Crystal record: HfV6In6 (Cmmm)

The starting structure is that of ZrMn6Sn6 (P6/mmm), with Mn replaced by V, Sn replaced by In, and Zr replaced by Hf.

Method
VASP relaxed the atoms and the lattice in PBE, with PBE PAW potentials (V_pv, In_d, Hf_pv), a 520 eV cutoff, Gaussian smearing of 0.1 eV and 6×6×3 k-points along the computed cell's own vectors. The spins are collinear and spin–orbit coupling is left out, so no moment has an orbital part. An atom's moment is the part within a sphere round it, so the atoms' moments needn't add up to the cell's. In a test, such moments on V to Ni lay typically 0.2 to 0.4 μB from measured ordered moments. In a test, a search of spin orders like the one below ended with antiparallel spins for three in four known antiferromagnets, and with parallel ones for seven in eight ferromagnets.

Computing times, on virtual CPUs of a shared server
Method | k-points | Work | Runs | Total CPU time
PBE (VASP) | 6×6×3 | 1 cell of 13 atoms, relaxed | 8 | 5.4 h
A total includes any relaxation, mostly from another method's geometry, and further runs for band edges, spin states, other properties or references, whose cells and meshes can differ.

The relaxed crystal lies within 0.1 Å of the higher symmetry P6/mmm. In a test of crystals so near a higher symmetry, about one in twenty had stopped over 1 meV per atom short of its minimum. The PBE formation energy is against the pure elements, each relaxed by the same method, and has no fitted corrections. In a test on known compounds, such values lay typically 0.05 eV per atom from measured enthalpies, and over 0.18 in one case of ten.

Structure
The crystal is orthorhombic (Cmmm). Its 13-atom cell in JSON:
{"lattice_angstrom": [[5.4194, 0.0, 0.0], [-2.7097, 4.6587, 0.0], [0.0, 0.0, 9.5997]], "species": ["V", "V", "V", "V", "V", "V", "In", "In", "In", "In", "In", "In", "Hf"], "fractional": [[0.0, 0.5, 0.2416], [0.0, 0.5, 0.7584], [0.5, 0.5, 0.2416], [0.5, 0.5, 0.7584], [0.5, 0.0, 0.242], [0.5, 0.0, 0.758], [0.3328, 0.6656, 0.0], [0.3319, 0.6637, 0.5], [0.0, 0.0, 0.313], [0.0, 0.0, 0.687], [0.6672, 0.3344, 0.0], [0.6681, 0.3363, 0.5], [0.0, 0.0, 0.0]]}

Spin moments in μB, in the same order of atoms:
PBE: 0.45 −0.45 0.45 −0.45 −0.75 0.75 0.00 0.00 0.00 0.00 0.00 0.00 0.00

Results
Property | Method and value
Net spin moment of the 13-atom cell | PBE gives 0.00 μB
Formation energy | PBE gives 0.111 eV/atom
Volume | PBE gives 18.64 Å³ per atom

In PBE the state given has antiparallel spins that cancel, and no gap or one of under 0.1 eV. Its spins started with sizes of 2.5 μB on V. The crystal was first relaxed from a start with parallel spins, and two other patterns of signs were then tried at that geometry. The lower lay 5 meV per atom of V below the first state, so it was relaxed in its turn and is the one given. The first had no atom with a moment of 0.1 μB or more, with a net moment of 0.00 μB for this cell. So small a difference leaves the true order open. The relaxation kept the symmetry of the atoms and their starting spins. Any distortions of under 0.02 Å were then averaged out. The crystal started in the space group P6/mmm and ended in Cmmm. That change may belong to this one state at 0 K, and need not be seen in a sample.

As the formation energy is positive, the crystal is unstable against its elements in this method.